Relaxed structures: GaAl2P3

The amount of Zn in GaAl2P3 was varied, by putting it in place of one Ga atom (site 2 of 2) in cells of 48 and 24 atoms. In each cell the atoms and the lattice relaxed.

Zn substituting for Ga (site 2 of 2) in GaAl2P3 (Cm), 12.5% Zn, relaxed in PBE:
48
Lattice="0.0034 -7.7545 -6.3865 0.0029 -7.7547 6.3867 -10.1118 5.8201 0.0003" pbc="T T T"
Al -1.124 -9.693 -3.213
Al -4.494 -7.755 -3.191
Al -7.853 -5.822 -3.206
Al -1.117 -5.81 -3.189
Al -4.489 -3.875 -3.191
Al -7.854 -1.926 -3.206
P -2.246 -7.753 -2.401
P -5.613 -5.814 -2.388
P -8.988 -3.874 -2.408
P -2.246 -3.871 -2.395
P -5.615 -1.937 -2.387
P -8.987 0.009 -2.395
Ga -2.248 -11.637 -0.009
Al -5.626 -9.683 0.011
Ga -8.977 -7.772 0
Ga -2.239 -7.746 -0.01
Al -5.614 -5.817 0.001
Ga -8.993 -3.874 -0.021
Ga -2.245 -3.852 0.005
Al -5.613 -1.936 0.003
Ga -8.977 0.026 -0.001
Ga -2.242 -0.025 0.004
Al -5.634 1.935 0.01
Zn -8.993 3.882 -0.021
P -1.115 -13.575 0.803
P -4.494 -11.63 0.802
P -7.853 -9.696 0.809
P -1.121 -9.693 0.795
P -4.481 -7.751 0.805
P -7.86 -5.814 0.798
P -1.114 -5.807 0.803
P -4.5 -3.879 0.809
P -7.86 -1.935 0.798
P -1.106 -1.939 0.802
P -4.493 0.005 0.804
P -7.859 1.952 0.809
Al -1.093 -9.693 3.192
Al -4.489 -7.751 3.2
Al -7.868 -5.792 3.192
Al -1.117 -5.82 3.199
Al -4.5 -3.877 3.203
Al -7.869 -1.956 3.192
P -2.244 -7.76 3.991
P -5.622 -5.817 4
P -8.988 -3.874 3.989
P -2.25 -3.879 3.986
P -5.622 -1.936 4.001
P -8.986 -0.003 3.992

Zn substituting for Ga (site 2 of 2) in GaAl2P3 (Cm), 25% Zn, relaxed in PBE:
24
Lattice="0.0012 -3.8723 -6.407 0.0011 -3.8723 6.407 -10.0775 -1.9331 0.0001" pbc="T T T"
P -7.836 -5.82 -5.599
Al -7.841 -5.784 -3.219
Al -1.122 -5.806 -3.205
Al -4.481 -3.869 -3.194
P -8.953 -7.741 -2.408
P -5.602 -5.807 -2.391
P -8.961 -3.869 -2.406
P -2.239 -3.865 -2.4
Ga -2.227 -7.763 -0.006
Ga -8.937 -7.745 -0.012
Al -5.608 -5.813 0
Zn -8.967 -3.873 -0.036
Ga -2.236 -3.854 -0.004
Al -5.608 -1.932 0.004
P -4.474 -7.742 0.816
P -7.837 -5.796 0.809
P -1.115 -5.806 0.797
P -4.487 -3.875 0.814
P -1.107 -1.937 0.817
Al -7.842 -5.824 3.19
Al -1.098 -5.807 3.196
Al -4.482 -3.871 3.21
P -5.603 -5.805 4.018
P -2.239 -3.877 4.006
